Relaxed structures: Hf4Al2CN

One point defect at a time was put into Hf4Al2CN: C-on-N antisite; Al vacancy; B interstitial. The perfect cell has 32 atoms. Its lattice was held, and the atoms relaxed.

A neutral Al vacancy in Hf4Al2CN (P-3m1), 32-atom cell, relaxed in PBE (VASP):
{"group": "P3m1", "cell": {"a": 6.476, "c": 14.304}, "sites": [["Al", "1b", "1/3", "2/3", 0.2517], ["Al", "3d", 0.0071, 0.5036, 0.7478], ["Al", "3d", 0.3332, 0.1666, 0.2519], ["C", "1c", "2/3", "1/3", 0.9975], ["C", "3d", 0.1666, 0.3331, 0.9982], ["Hf", "1a", 0, 0, 0.0872], ["Hf", "1a", 0, 0, 0.4138], ["Hf", "1b", "1/3", "2/3", 0.5882], ["Hf", "1b", "1/3", "2/3", 0.9109], ["Hf", "3d", 0.0002, 0.5001, 0.0873], ["Hf", "3d", 0.3297, 0.1649, 0.5894], ["Hf", "3d", 0.3351, 0.1676, 0.9106], ["Hf", "3d", 0.5001, 0.0001, 0.4137], ["N", "1c", "2/3", "1/3", 0.5038], ["N", "3d", 0.1674, 0.3348, 0.5007]]}

A neutral B interstitial in Hf4Al2CN (P-3m1), 32-atom cell, relaxed in PBE (VASP):
{"group": "P3m1", "cell": {"a": 6.476, "c": 14.304}, "sites": [["Al", "1a", 0, 0, 0.7452], ["Al", "1b", "1/3", "2/3", 0.2488], ["Al", "3d", 0.0017, 0.5008, 0.745], ["Al", "3d", 0.2845, 0.1423, 0.2482], ["B", "1c", "2/3", "1/3", 0.2608], ["C", "1c", "2/3", "1/3", 0.9995], ["C", "3d", 0.1679, 0.3358, 0.9981], ["Hf", "1a", 0, 0, 0.0825], ["Hf", "1a", 0, 0, 0.4137], ["Hf", "1b", "1/3", "2/3", 0.5821], ["Hf", "1b", "1/3", "2/3", 0.9117], ["Hf", "3d", 0.3344, 0.1672, 0.5843], ["Hf", "3d", 0.3352, 0.1676, 0.9102], ["Hf", "3d", 0.5021, 0.0042, 0.092], ["Hf", "3d", 0.5032, 0.0064, 0.4025], ["N", "1c", "2/3", "1/3", 0.4972], ["N", "3d", 0.1691, 0.3381, 0.4959]]}
